Relaxed structures: Sn3Si5

Biaxial strain was applied to Sn3Si5 in the (0001) plane. Positive strain is tensile. The atoms and the rest of the lattice relaxed, so that the only stress is the imposed one.

Sn3Si5 (R3m), -2% biaxial strain in the (0001) plane, relaxed in PBE:
{"group": "R3m", "cell": {"a": 4.102, "c": 41.463}, "sites": [["Si", "3a", 0, 0, 0.1256], ["Si", "3a", 0, 0, 0.1825], ["Si", "3a", 0, 0, 0.4418], ["Si", "3a", 0, 0, 0.6884], ["Si", "3a", 0, 0, 0.9354], ["Sn", "3a", 0, 0, 0.3784], ["Sn", "3a", 0, 0, 0.6254], ["Sn", "3a", 0, 0, 0.8725]]}

Sn3Si5 (R3m), -1% biaxial strain in the (0001) plane, relaxed in PBE:
{"group": "R3m", "cell": {"a": 4.144, "c": 41.276}, "sites": [["Si", "3a", 0, 0, 0.1255], ["Si", "3a", 0, 0, 0.1827], ["Si", "3a", 0, 0, 0.4419], ["Si", "3a", 0, 0, 0.6886], ["Si", "3a", 0, 0, 0.9356], ["Sn", "3a", 0, 0, 0.3782], ["Sn", "3a", 0, 0, 0.6252], ["Sn", "3a", 0, 0, 0.8723]]}

Sn3Si5 (R3m), +1% biaxial strain in the (0001) plane, relaxed in PBE:
{"group": "R3m", "cell": {"a": 4.228, "c": 40.926}, "sites": [["Si", "3a", 0, 0, 0.064], ["Si", "3a", 0, 0, 0.3111], ["Si", "3a", 0, 0, 0.5579], ["Si", "3a", 0, 0, 0.8169], ["Si", "3a", 0, 0, 0.8746], ["Sn", "3a", 0, 0, 0.128], ["Sn", "3a", 0, 0, 0.3752], ["Sn", "3a", 0, 0, 0.6223]]}

Sn3Si5 (R3m), +2% biaxial strain in the (0001) plane, relaxed in PBE:
{"group": "R3m", "cell": {"a": 4.269, "c": 40.763}, "sites": [["Si", "3a", 0, 0, 0.1253], ["Si", "3a", 0, 0, 0.1833], ["Si", "3a", 0, 0, 0.4422], ["Si", "3a", 0, 0, 0.689], ["Si", "3a", 0, 0, 0.9362], ["Sn", "3a", 0, 0, 0.3775], ["Sn", "3a", 0, 0, 0.6246], ["Sn", "3a", 0, 0, 0.8718]]}

Sn3Si5 (R3m), +2% biaxial strain in the (0001) plane, other dimensions held, relaxed in PBE:
{"group": "R3m", "cell": {"a": 4.269, "c": 41.097}, "sites": [["Si", "3a", 0, 0, 0.1254], ["Si", "3a", 0, 0, 0.1832], ["Si", "3a", 0, 0, 0.4421], ["Si", "3a", 0, 0, 0.6889], ["Si", "3a", 0, 0, 0.9361], ["Sn", "3a", 0, 0, 0.3776], ["Sn", "3a", 0, 0, 0.6247], ["Sn", "3a", 0, 0, 0.8719]]}
